Relaxed structures: Cu2InGaO4

The amount of Cl in Cu2InGaO4 was varied, by putting it in place of one O atom (next to 1 Cu, 1 Ga and 2 In) in cells of 32 and 16 atoms. In each cell the atoms and the lattice relaxed.

Cu2InGaO4 (Pnnm), relaxed in r2SCAN (GPAW):
{"group": "Pnnm", "cell": {"a": 5.463, "b": 11.541, "c": 3.128}, "sites": [["Cu", "4g", 0.1699, 0.2485, 0.5], ["Ga", "2a", 0, 0, 0], ["In", "2c", 0, 0.5, 0], ["O", "4g", 0.1491, 0.0886, 0.5], ["O", "4g", 0.1891, 0.4088, 0.5]]}

Cl substituting for O (next to 1 Cu, 1 Ga and 2 In) in Cu2InGaO4 (Pnnm), 6.25% Cl, relaxed in PBE (VASP):
32
Lattice="0 0 6.4137 5.6536 0.1069 3.2068 0.2234 11.7404 0" pbc="T T T"
O 0.877 0.995 1.603
Cu 0.935 2.835 1.603
O 1.026 4.688 1.603
Ga 2.691 5.687 1.603
Cu 2.007 8.781 3.102
Ga 0.053 0.033 3.206
O 3.923 1.139 3.226
Cu 3.808 3.004 3.215
O 3.685 4.889 3.163
In 5.649 5.873 3.232
O 1.932 6.889 3.172
O 2.054 10.666 3.189
O 0.952 1.075 4.81
Cu 1.037 2.931 4.81
O 1.077 4.817 4.81
Ga 2.806 5.982 4.81
O 4.601 7.006 4.81
Cu 4.931 8.892 4.81
Cu 0.319 9.105 4.81
O 5.097 10.763 4.81
In 3.112 11.745 4.81
Ga 0.053 0.033 6.414
O 3.923 1.139 6.395
Cu 3.808 3.004 6.405
In 5.649 5.873 6.389
O 1.932 6.889 6.448
O 2.054 10.666 6.431
O 3.685 4.889 6.457
Cu 2.007 8.781 6.519
Cl 4.431 7.657 8.017
O 5.145 10.938 8.017
In 3.121 11.785 8.017

Cl substituting for O (next to 1 Cu, 1 Ga and 2 In) in Cu2InGaO4 (Pnnm), 12.5% Cl, relaxed in PBE (VASP):
16
Lattice="0 0 3.1649 5.8008 0.2183 0 0.4611 11.8781 0" pbc="T T T"
Ga 0.178 0.053 0
O 4.085 1.221 0
Cu 3.836 3.081 0
O 3.74 4.994 0
In 5.795 5.929 0
O 1.936 6.939 0
Cu 2.263 8.865 0
O 2.463 10.794 0
O 1.069 1.036 1.582
Cu 1.205 2.867 1.582
O 1.151 4.716 1.582
Ga 2.737 5.865 1.582
Cl 4.303 8.056 1.582
Cu 6.145 9.294 1.582
O 5.644 11.154 1.582
In 3.546 11.908 1.582

Cl substituting for O (next to 1 Cu, 1 Ga and 2 In) in Cu2InGaO4 (Pnnm), 12.5% Cl, relaxed in r2SCAN (GPAW):
16
Lattice="0 0 3.1038 5.7227 0.2071 0 0.4361 11.7682 0" pbc="T T T"
Ga 0.171 0.039 0
O 4.033 1.195 0
Cu 3.778 3.047 0
O 3.695 4.954 0
In 5.732 5.863 0
O 1.9 6.864 0
Cu 2.22 8.782 0
O 2.395 10.706 0
O 1.051 1.014 1.552
Cu 1.204 2.831 1.552
O 1.148 4.666 1.552
Ga 2.718 5.829 1.552
Cl 4.151 8.043 1.552
Cu 0.342 8.957 1.552
O 5.532 11.02 1.552
In 3.479 11.786 1.552
